Relaxed structures: Lu4PtCd

One point defect at a time was put into Lu4PtCd: Cd vacancy; Pt vacancy; Cd interstitial. The perfect cell has 24 atoms. Its lattice was held, and the atoms relaxed.

Lu4PtCd (F-43m), relaxed in r2SCAN (VASP):
{"group": "F-43m", "cell": {"a": 13.339}, "sites": [["Cd", "16e", 0.0825, 0.4175, 0.9175], ["Lu", "16e", 0.1455, 0.1455, 0.3545], ["Lu", "24f", 0, 0, 0.1892], ["Lu", "24g", 0.064, 0.25, 0.75], ["Pt", "16e", 0.1442, 0.1442, 0.1442]]}

Lu4PtCd (F-43m), relaxed in PBEsol (VASP):
{"group": "F-43m", "cell": {"a": 13.185}, "sites": [["Cd", "16e", 0.1673, 0.1673, 0.3327], ["Lu", "16e", 0.1059, 0.1059, 0.1059], ["Lu", "24f", 0, 0, 0.3141], ["Lu", "24g", 0.0614, 0.25, 0.75], ["Pt", "16e", 0.1049, 0.1049, 0.8951]]}

A neutral Cd vacancy in Lu4PtCd (F-43m), 24-atom cell, relaxed in r2SCAN (VASP):
{"group": "R3m", "cell": {"a": 9.432, "c": 23.103}, "sites": [["Cd", "9b", 0.2212, 0.1106, 0.7766], ["Lu", "3a", 0, 0, 0.8924], ["Lu", "9b", 0.0822, 0.5411, 0.2286], ["Lu", "9b", 0.0883, 0.5442, 0.9797], ["Lu", "9b", 0.1965, 0.3931, 0.703], ["Lu", "9b", 0.2067, 0.4135, 0.8536], ["Lu", "9b", 0.2105, 0.421, 0.105], ["Pt", "3a", 0, 0, 0.1072], ["Pt", "9b", 0.0532, 0.5266, 0.6311]]}

A neutral Cd vacancy in Lu4PtCd (F-43m), 24-atom cell, relaxed in PBEsol (VASP):
{"group": "R3m", "cell": {"a": 9.323, "c": 22.836}, "sites": [["Cd", "9b", 0.2208, 0.1104, 0.7768], ["Lu", "3a", 0, 0, 0.8925], ["Lu", "9b", 0.0826, 0.5413, 0.2286], ["Lu", "9b", 0.0874, 0.5437, 0.9795], ["Lu", "9b", 0.1946, 0.3891, 0.7029], ["Lu", "9b", 0.207, 0.4141, 0.8536], ["Lu", "9b", 0.2102, 0.4203, 0.1052], ["Pt", "3a", 0, 0, 0.1062], ["Pt", "9b", 0.0538, 0.5269, 0.6314]]}

A neutral Pt vacancy in Lu4PtCd (F-43m), 24-atom cell, relaxed in r2SCAN (VASP):
{"group": "R3m", "cell": {"a": 9.432, "c": 23.103}, "sites": [["Cd", "3a", 0, 0, 0.6684], ["Cd", "9b", 0.2195, 0.1098, 0.7768], ["Lu", "3a", 0, 0, 0.896], ["Lu", "9b", 0.0804, 0.5402, 0.9796], ["Lu", "9b", 0.0843, 0.5421, 0.2289], ["Lu", "9b", 0.1978, 0.3956, 0.7016], ["Lu", "9b", 0.2081, 0.4162, 0.8542], ["Lu", "9b", 0.2132, 0.4264, 0.1046], ["Pt", "9b", 0.0519, 0.526, 0.6311]]}

A neutral Pt vacancy in Lu4PtCd (F-43m), 24-atom cell, relaxed in PBEsol (VASP):
{"group": "R3m", "cell": {"a": 9.323, "c": 22.836}, "sites": [["Cd", "3a", 0, 0, 0.6685], ["Cd", "9b", 0.2197, 0.1099, 0.7766], ["Lu", "3a", 0, 0, 0.8942], ["Lu", "9b", 0.0802, 0.5401, 0.9795], ["Lu", "9b", 0.0841, 0.5421, 0.2291], ["Lu", "9b", 0.1982, 0.3964, 0.7026], ["Lu", "9b", 0.2086, 0.4172, 0.8537], ["Lu", "9b", 0.2137, 0.4274, 0.1052], ["Pt", "9b", 0.0533, 0.5267, 0.6307]]}

A neutral Cd interstitial in Lu4PtCd (F-43m), 24-atom cell, spin-polarized, relaxed in r2SCAN (VASP):
{"group": "R3m", "cell": {"a": 9.432, "c": 23.103}, "sites": [["Cd", "3a", 0, 0, 0.3414], ["Cd", "3a", 0, 0, 0.6657], ["Cd", "9b", 0.1077, 0.2154, 0.2329], ["Lu", "3a", 0, 0, 0.104], ["Lu", "9b", 0.0636, 0.5318, 0.6438], ["Lu", "9b", 0.0762, 0.5381, 0.2378], ["Lu", "9b", 0.0773, 0.5386, 0.4894], ["Lu", "9b", 0.1739, 0.3479, 0.3717], ["Lu", "9b", 0.2079, 0.4158, 0.1225], ["Pt", "3a", 0, 0, 0.9023], ["Pt", "9b", 0.1826, 0.3652, 0.7103]]}

A neutral Cd interstitial in Lu4PtCd (F-43m), 24-atom cell, spin-polarized, relaxed in PBEsol (VASP):
{"group": "R3m", "cell": {"a": 9.323, "c": 22.836}, "sites": [["Cd", "3a", 0, 0, 0.3413], ["Cd", "3a", 0, 0, 0.6648], ["Cd", "9b", 0.1077, 0.2154, 0.233], ["Lu", "3a", 0, 0, 0.1043], ["Lu", "9b", 0.0606, 0.5303, 0.6434], ["Lu", "9b", 0.0759, 0.5379, 0.2372], ["Lu", "9b", 0.077, 0.5385, 0.4894], ["Lu", "9b", 0.1734, 0.3467, 0.3728], ["Lu", "9b", 0.2078, 0.4155, 0.1228], ["Pt", "3a", 0, 0, 0.9028], ["Pt", "9b", 0.1827, 0.3654, 0.7098]]}
